Relaxed structures: Al4PAs2Sb

Biaxial strain was applied to Al4PAs2Sb in the (001) plane. Positive strain is tensile. Indices refer to the conventional cell of the ordered crystal (Pmm2). On the tetragonal axes of the simpler crystal in which P and Sb aren't told apart, (001) is of the type {001}. The atoms and the rest of the lattice relaxed, so that the only stress is the imposed one.

Al4PAs2Sb (Pmm2), relaxed in PBEsol (VASP):
{"group": "Pmm2", "cell": {"a": 4.065, "b": 8.149, "c": 5.723}, "sites": [["Al", "1c", 0.5, 0, 0.216], ["Al", "1d", 0.5, 0.5, 0.2712], ["Al", "2g", 0, 0.2712, 0.7551], ["As", "2h", 0.5, 0.263, 0.0007], ["P", "1b", 0, 0.5, 0.4992], ["Sb", "1a", 0, 0, 0.5021]]}

Al4PAs2Sb (Pmm2), +1% biaxial strain in the (001) plane, relaxed in PBEsol (VASP):
{"group": "Pmm2", "cell": {"a": 4.105, "b": 8.231, "c": 5.663}, "sites": [["Al", "1c", 0.5, 0, 0.2161], ["Al", "1d", 0.5, 0.5, 0.271], ["Al", "2g", 0, 0.2713, 0.7551], ["As", "2h", 0.5, 0.2627, 0.0007], ["P", "1b", 0, 0.5, 0.499], ["Sb", "1a", 0, 0, 0.5024]]}

Al4PAs2Sb (Pmm2), +1% biaxial strain in the (001) plane, relaxed in r2SCAN (VASP):
{"group": "Pmm2", "cell": {"a": 4.107, "b": 8.229, "c": 5.673}, "sites": [["Al", "1c", 0.5, 0, 0.2165], ["Al", "1d", 0.5, 0.5, 0.2702], ["Al", "2g", 0, 0.2711, 0.7553], ["As", "2h", 0.5, 0.2624, 0.0005], ["P", "1b", 0, 0.5, 0.4997], ["Sb", "1a", 0, 0, 0.5019]]}

Al4PAs2Sb (Pmm2), +2% biaxial strain in the (001) plane, relaxed in PBEsol (VASP):
{"group": "Pmm2", "cell": {"a": 4.146, "b": 8.312, "c": 5.601}, "sites": [["Al", "1c", 0.5, 0, 0.2162], ["Al", "1d", 0.5, 0.5, 0.2709], ["Al", "2g", 0, 0.2714, 0.7551], ["As", "2h", 0.5, 0.2624, 0.0006], ["P", "1b", 0, 0.5, 0.4988], ["Sb", "1a", 0, 0, 0.5027]]}

Al4PAs2Sb (Pmm2), +2% biaxial strain in the (001) plane, relaxed in r2SCAN (VASP):
{"group": "Pmm2", "cell": {"a": 4.147, "b": 8.31, "c": 5.616}, "sites": [["Al", "1c", 0.5, 0, 0.2167], ["Al", "1d", 0.5, 0.5, 0.27], ["Al", "2g", 0, 0.2712, 0.7553], ["As", "2h", 0.5, 0.2621, 0.0005], ["P", "1b", 0, 0.5, 0.4995], ["Sb", "1a", 0, 0, 0.5021]]}

Al4PAs2Sb (Pmm2), +3% biaxial strain in the (001) plane, relaxed in PBEsol (VASP):
{"group": "Pmm2", "cell": {"a": 4.187, "b": 8.394, "c": 5.538}, "sites": [["Al", "1c", 0.5, 0, 0.2162], ["Al", "1d", 0.5, 0.5, 0.2708], ["Al", "2g", 0, 0.2714, 0.7551], ["As", "2h", 0.5, 0.2621, 0.0006], ["P", "1b", 0, 0.5, 0.4987], ["Sb", "1a", 0, 0, 0.5029]]}

Al4PAs2Sb (Pmm2), +3% biaxial strain in the (001) plane, relaxed in r2SCAN (VASP):
{"group": "Pmm2", "cell": {"a": 4.188, "b": 8.392, "c": 5.558}, "sites": [["Al", "1c", 0.5, 0, 0.2168], ["Al", "1d", 0.5, 0.5, 0.2699], ["Al", "2g", 0, 0.2713, 0.7553], ["As", "2h", 0.5, 0.2619, 0.0005], ["P", "1b", 0, 0.5, 0.4994], ["Sb", "1a", 0, 0, 0.5023]]}

Al4PAs2Sb (Pmm2), +3% biaxial strain in the (001) plane, other dimensions held, relaxed in PBEsol (VASP):
{"group": "Pmm2", "cell": {"a": 4.187, "b": 8.394, "c": 5.722}, "sites": [["Al", "1c", 0.5, 0, 0.2177], ["Al", "1d", 0.5, 0.5, 0.27], ["Al", "2g", 0, 0.2712, 0.7548], ["As", "2h", 0.5, 0.2621, 0.0005], ["P", "1b", 0, 0.5, 0.4999], ["Sb", "1a", 0, 0, 0.5018]]}

Al4PAs2Sb (Pmm2), +3% biaxial strain in the (001) plane, other dimensions held, relaxed in r2SCAN (VASP):
{"group": "Pmm2", "cell": {"a": 4.188, "b": 8.392, "c": 5.73}, "sites": [["Al", "1c", 0.5, 0, 0.218], ["Al", "1d", 0.5, 0.5, 0.2692], ["Al", "2g", 0, 0.2711, 0.755], ["As", "2h", 0.5, 0.2619, 0.0004], ["P", "1b", 0, 0.5, 0.5006], ["Sb", "1a", 0, 0, 0.5013]]}
